Relaxed structures: Zr6AlN

Films of Zr6AlN with (11-20) faces were cut to different thicknesses. Each has the bulk's composition, and bare surfaces. Indices refer to the conventional cell of the ordered crystal (R-3). The in-plane lattice was held at the bulk's, and all atoms relaxed.

Zr6AlN (R-3), relaxed in PBEsol (GPAW):
{"group": "R-3", "cell": {"a": 8.371, "c": 7.628}, "sites": [["Al", "3a", 0, 0, 0], ["N", "3b", 0, 0, 0.5], ["Zr", "18f", 0.0707, 0.8234, 0.6623]]}

The (11-20) surface of Zr6AlN (R-3), 4.2 Å film, relaxed in r2SCAN (VASP):
8
Lattice="5.5329 -0.0161 0 -1.9541 6.8181 0 0 0 16.5566" pbc="T T F"
Zr 3.712 1.018 6.705
Zr -1.003 6.302 7.153
Zr 1.846 4.84 7.658
N 2.766 -0.008 8.278
Al -0.977 3.409 8.278
Zr 1.732 1.962 8.898
Zr 4.582 0.5 9.404
Zr -0.133 5.784 9.851

The (11-20) surface of Zr6AlN (R-3), 4.2 Å film, relaxed in PBEsol (GPAW):
8
Lattice="5.4609 -0.0001 0 -1.9091 6.7507 0 0 0 16.5566" pbc="T T F"
Zr 3.659 1.017 6.717
Zr -0.987 6.248 7.166
Zr 1.8 4.804 7.656
N 2.73 0 8.278
Al -0.955 3.375 8.278
Zr 1.752 1.947 8.901
Zr 4.539 0.502 9.39
Zr -0.108 5.734 9.839

The (11-20) surface of Zr6AlN (R-3), 8.4 Å film, relaxed in r2SCAN (VASP):
16
Lattice="5.5329 -0.0161 0 -1.9541 6.8181 0 0 0 20.7462" pbc="T T F"
Zr 3.724 0.949 6.691
Zr -1.019 6.203 7.156
Zr 1.764 4.894 7.686
N 2.742 0.02 8.288
Al 4.478 3.405 8.347
Zr 1.605 1.965 8.659
Zr 4.521 0.531 9.567
Zr -0.156 5.88 10.081
Zr 2.757 4.331 10.666
Zr 0.035 2.862 11.179
Zr 2.95 1.428 12.088
Al -1.876 6.806 12.399
N 1.814 3.373 12.459
Zr 0.838 5.317 13.061
Zr 3.621 4.008 13.59
Zr 0.832 2.444 14.056

The (11-20) surface of Zr6AlN (R-3), 8.4 Å film, relaxed in PBEsol (GPAW):
16
Lattice="5.4609 -0.0001 0 -1.9091 6.7507 0 0 0 20.7462" pbc="T T F"
Zr 3.659 0.952 6.737
Zr -0.985 6.177 7.211
Zr 1.759 4.85 7.696
N 2.718 0.007 8.336
Al 4.453 3.388 8.357
Zr 1.653 1.965 8.726
Zr 4.497 0.536 9.558
Zr -0.121 5.81 10.091
Zr 2.719 4.316 10.656
Zr 0.01 2.839 11.188
Zr 2.853 1.41 12.02
N 1.788 3.368 12.411
Al -1.856 6.738 12.389
Zr 0.839 5.276 13.051
Zr 3.582 3.949 13.535
Zr 0.848 2.423 14.009

The (11-20) surface of Zr6AlN (R-3), 12.6 Å film, relaxed in r2SCAN (VASP):
24
Lattice="5.5329 -0.0161 0 -1.9541 6.8181 0 0 0 24.9359" pbc="T T F"
Zr 3.738 0.944 6.684
Zr -1.049 6.169 7.12
Zr 1.751 4.879 7.67
N 2.722 0.008 8.246
Al 4.447 3.386 8.344
Zr 1.564 1.945 8.63
Zr 4.475 0.522 9.589
Zr -0.254 5.914 10.03
Zr 2.739 4.288 10.626
Zr 0.033 2.887 11.169
Zr 2.809 1.446 12.035
Al 0 0 12.468
N 1.789 3.401 12.468
Zr 0.77 5.356 12.901
Zr 3.546 3.915 13.767
Zr 0.84 2.514 14.31
Zr 3.833 0.888 14.906
Zr -0.896 6.28 15.347
Zr 2.014 4.857 16.306
Al -0.869 3.416 16.592
N 0.857 6.794 16.69
Zr 1.827 1.923 17.266
Zr 4.628 0.633 17.816
Zr -0.159 5.858 18.251

The (11-20) surface of Zr6AlN (R-3), 12.6 Å film, relaxed in PBEsol (GPAW):
24
Lattice="5.4609 -0.0001 0 -1.9091 6.7507 0 0 0 24.9359" pbc="T T F"
Zr 3.655 0.935 6.759
Zr -1.047 6.122 7.211
Zr 1.705 4.831 7.705
N 0.766 6.746 8.325
Al 4.394 3.358 8.392
Zr 1.571 1.927 8.716
Zr 4.433 0.52 9.613
Zr -0.221 5.833 10.082
Zr 2.685 4.27 10.641
Zr 0.021 2.855 11.221
Zr 2.751 1.437 12.01
Al 0 0 12.468
N 1.776 3.375 12.468
Zr 0.801 5.313 12.926
Zr 3.531 3.895 13.715
Zr 0.866 2.48 14.295
Zr 3.772 0.918 14.854
Zr -0.881 6.231 15.323
Zr 1.981 4.824 16.22
Al -0.842 3.393 16.544
N 2.786 0.005 16.611
Zr 1.846 1.92 17.231
Zr 4.599 0.629 17.725
Zr -0.103 5.816 18.177
